Relaxed structures: PtNiGeSi

Films of PtNiGeSi with (010) faces were cut to different thicknesses. Each has the bulk's composition, and bare surfaces. Indices refer to the conventional cell of the ordered crystal (P21/m). The in-plane lattice was held at the bulk's, and all atoms relaxed.

The (010) surface of PtNiGeSi (P21/m), 3.5 Å film, relaxed in r2SCAN (VASP):
8
Lattice="6.0426 0.0021 0 -0.0084 5.3168 0 0 0 14.771" pbc="T T F"
Ge 3.019 1.401 5.81
Si -0.006 3.737 6.798
Pt 1.641 0.002 7.388
Ni 1.813 2.661 7.383
Ni 4.221 2.658 7.388
Pt 4.393 5.317 7.383
Si -0.002 1.579 7.973
Ge 3.015 3.918 8.961

The (010) surface of PtNiGeSi (P21/m), 5.3 Å film, relaxed in r2SCAN (VASP) (doubtful: the cell's symmetry or starting geometry may have kept it from a lower structure):
12
Lattice="6.0426 0.0021 0 -0.0084 5.3168 0 0 0 16.5419" pbc="T T F"
Ge 3.451 1.119 6.427
Pt 1.177 0.072 6.595
Si 5.691 3.533 6.698
Ni 1.74 2.681 6.797
Si 0.423 1.665 8.271
Ni 4.207 2.623 8.271
Ge 2.536 4.264 8.271
Pt 4.796 5.3 8.271
Ni 1.74 2.681 9.745
Si 5.691 3.533 9.844
Pt 1.177 0.072 9.947
Ge 3.451 1.119 10.115

The (010) surface of PtNiGeSi (P21/m), 5.3 Å film, relaxed in PBEsol (VASP) (doubtful: the cell's symmetry or starting geometry may have kept it from a lower structure):
12
Lattice="5.9929 0.0007 0 -0.0095 5.3002 0 0 0 16.5419" pbc="T T F"
Ge 3.443 1.108 6.424
Pt 1.158 0.077 6.587
Si 5.621 3.517 6.68
Ni 1.729 2.68 6.768
Si 0.44 1.667 8.271
Ni 4.165 2.609 8.271
Ge 2.502 4.25 8.271
Pt 4.768 5.277 8.271
Ni 1.729 2.68 9.774
Si 5.621 3.517 9.862
Pt 1.158 0.077 9.955
Ge 3.443 1.108 10.118

The (010) surface of PtNiGeSi (P21/m), 7.1 Å film, relaxed in r2SCAN (VASP):
16
Lattice="6.0426 0.0021 0 -0.0084 5.3168 0 0 0 18.3129" pbc="T T F"
Ge 3.518 1.061 6.329
Pt 1.282 0.082 6.648
Si 5.826 3.534 6.663
Ni 1.843 2.664 6.796
Ni 4.333 2.622 8.143
Pt 4.868 5.283 8.17
Si 0.517 1.693 8.318
Ge 2.562 4.19 8.356
Ge 3.472 1.129 9.957
Si 5.517 3.626 9.995
Pt 1.167 0.036 10.143
Ni 1.701 2.697 10.17
Ni 4.191 2.655 11.516
Si 0.208 1.785 11.65
Pt 4.753 5.237 11.665
Ge 2.516 4.257 11.984
